Li3V3NiO8 (C2)

The starting structure is that of Li3Co3MnO8 (R-3m), with Co replaced by V, and Mn replaced by Ni.

VASP relaxed the atoms and the lattice in PBE+U, with PBE PAW potentials (Li_sv, O, V_pv, Ni_pv), a 520 eV cutoff, Gaussian smearing of 0.05 eV, U = 3.25 eV on V d, U = 6.2 eV on Ni d and 5×5×5 k-points along the computed cell's own vectors. r2SCAN was run once at that geometry, with no U, from the same starting spins. The spins are collinear and spin–orbit coupling is left out, so no moment has an orbital part. An atom's moment is the part within a sphere round it, so the atoms' moments needn't add up to the cell's. In a test, such moments on V to Ni lay typically 0.2 to 0.4 μB from measured ordered moments. In a test, a search of spin orders like the one below ended with antiparallel spins for three in four known antiferromagnets, and with parallel ones for seven in eight ferromagnets.

Computing times, on virtual CPUs of a shared Intel Xeon server
Method | k-points | Work | Runs | Total CPU time
PBE+U (VASP) | 5×5×5 | 1 cell of 15 atoms, relaxed | 44 | 13 h
r2SCAN (VASP) | 5×5×5 | 1 cell of 15 atoms, fixed geometry | 1 | 54 min
A total includes any relaxation, mostly from another method's geometry, and further runs for band edges, spin states, other properties or references, whose cells and meshes can differ.

The PBE+U formation energy is against the pure elements, each relaxed by the same method but with no U on V or Ni. It includes the fitted corrections of Wang et al. (2021) that the Materials Project uses: −0.687 eV for each O, −1.700 eV for each V and −2.541 eV for each Ni. In a test on known compounds, such values lay typically 0.05 eV per atom from measured enthalpies, and over 0.18 in one case of ten. It doesn't show whether the crystal is stable against other compounds.

Net spin moment of the 15-atom cell: PBE+U gives 6.00 μB, r2SCAN gives 6.00 μB
Formation energy: PBE+U gives −2.276 eV/atom
Volume: PBE+U gives 9.87 Å³ per atom

In PBE+U the state given has parallel spins, and a gap at the computed k-points. Its spins started with sizes of 3 μB on V and 1 μB on Ni. The crystal was first relaxed from a start with parallel spins, and two other patterns of signs were then tried at that geometry. The first state was taken further. The nearest other had antiparallel spins that don't cancel, with a net moment of 1.60 μB for this cell, and lay 278 meV per atom of Ni or V above it. An order that wasn't tried may lie lower. While the symmetry was kept, the lowest of these states had partly filled d levels and no gap. So it was relaxed again with no symmetry, which lets the d orbitals fill otherwise. That lowered it by 30 meV per atom, and gave the structure and values here. The orders weren't compared again. Any distortions of under 0.02 Å were then averaged out. The crystal started in the space group R-3m and ended in C2. That change may belong to this one state at 0 K, and need not be seen in a sample.

The crystal is monoclinic (C2). Its 15-atom cell in JSON:
{"lattice_angstrom": [[2.9785, 1.7193, 4.9061], [-2.9785, 1.7193, 4.9061], [0.0, -3.3586, 4.8785]], "species": ["Li", "Li", "Li", "O", "O", "O", "O", "O", "O", "O", "O", "V", "V", "V", "Ni"], "fractional": [[0.9639, 0.4951, 0.0358], [0.5015, 0.0327, 0.9651], [0.025, 0.9716, 0.5005], [0.7246, 0.2312, 0.2545], [0.2274, 0.7218, 0.259], [0.2449, 0.2392, 0.7324], [0.7483, 0.7468, 0.737], [0.2498, 0.2483, 0.264], [0.7574, 0.7517, 0.2685], [0.7654, 0.272, 0.7465], [0.2748, 0.7692, 0.7419], [0.4955, 0.5011, 0.0005], [0.5028, 0.9971, 0.4965], [0.9995, 0.4938, 0.5044], [0.9994, 0.9972, 0.0005]]}

Spin moments in μB, in the same order of atoms:
PBE+U: 0.00 0.00 0.00 −0.01 −0.01 0.04 0.02 0.02 0.04 −0.01 −0.01 1.82 1.08 1.08 1.72
r2SCAN: 0.00 0.00 0.00 0.01 0.01 0.06 0.03 0.03 0.06 0.01 0.01 1.66 1.15 1.15 1.54